Relaxed structures: Pd2Pt2Al

A uniaxial stress strained Pd2Pt2Al along [100]. Positive strain is tensile. Indices refer to the conventional cell of the ordered crystal (I4/mmm). The atoms and the rest of the lattice relaxed, so that the only stress is the imposed one.

Pd2Pt2Al (I4/mmm), +1% uniaxial strain along [100], relaxed in r2SCAN (VASP):
{"group": "Immm", "cell": {"a": 2.83, "b": 2.861, "c": 18.205}, "sites": [["Al", "2a", 0, 0, 0], ["Pd", "4i", 0, 0, 0.4136], ["Pt", "4i", 0, 0, 0.1973]]}

Pd2Pt2Al (I4/mmm), +1% uniaxial strain along [100], relaxed in PBEsol (VASP):
{"group": "Immm", "cell": {"a": 2.814, "b": 2.844, "c": 18.073}, "sites": [["Al", "2a", 0, 0, 0], ["Pd", "4i", 0, 0, 0.4124], ["Pt", "4i", 0, 0, 0.1976]]}

Pd2Pt2Al (I4/mmm), +2% uniaxial strain along [100], relaxed in r2SCAN (VASP):
{"group": "Immm", "cell": {"a": 2.827, "b": 2.889, "c": 18.074}, "sites": [["Al", "2a", 0, 0, 0], ["Pd", "4i", 0, 0, 0.4137], ["Pt", "4i", 0, 0, 0.1973]]}

Pd2Pt2Al (I4/mmm), +2% uniaxial strain along [100], relaxed in PBEsol (VASP):
{"group": "Immm", "cell": {"a": 2.812, "b": 2.872, "c": 17.941}, "sites": [["Al", "2a", 0, 0, 0], ["Pd", "4i", 0, 0, 0.4125], ["Pt", "4i", 0, 0, 0.1976]]}

Pd2Pt2Al (I4/mmm), +3% uniaxial strain along [100], relaxed in r2SCAN (VASP):
{"group": "Immm", "cell": {"a": 2.824, "b": 2.917, "c": 17.949}, "sites": [["Al", "2a", 0, 0, 0], ["Pd", "4i", 0, 0, 0.4138], ["Pt", "4i", 0, 0, 0.1974]]}

Pd2Pt2Al (I4/mmm), +3% uniaxial strain along [100], relaxed in PBEsol (VASP):
{"group": "Immm", "cell": {"a": 2.812, "b": 2.9, "c": 17.797}, "sites": [["Al", "2a", 0, 0, 0], ["Pd", "4i", 0, 0, 0.4127], ["Pt", "4i", 0, 0, 0.1976]]}

Pd2Pt2Al (I4/mmm), +3% uniaxial strain along [100], other dimensions held, relaxed in r2SCAN (VASP):
{"group": "Immm", "cell": {"a": 2.832, "b": 2.917, "c": 18.332}, "sites": [["Al", "2a", 0, 0, 0], ["Pd", "4i", 0, 0, 0.4137], ["Pt", "4i", 0, 0, 0.1976]]}

Pd2Pt2Al (I4/mmm), +3% uniaxial strain along [100], other dimensions held, relaxed in PBEsol (VASP):
{"group": "Immm", "cell": {"a": 2.816, "b": 2.9, "c": 18.205}, "sites": [["Al", "2a", 0, 0, 0], ["Pd", "4i", 0, 0, 0.4124], ["Pt", "4i", 0, 0, 0.1979]]}
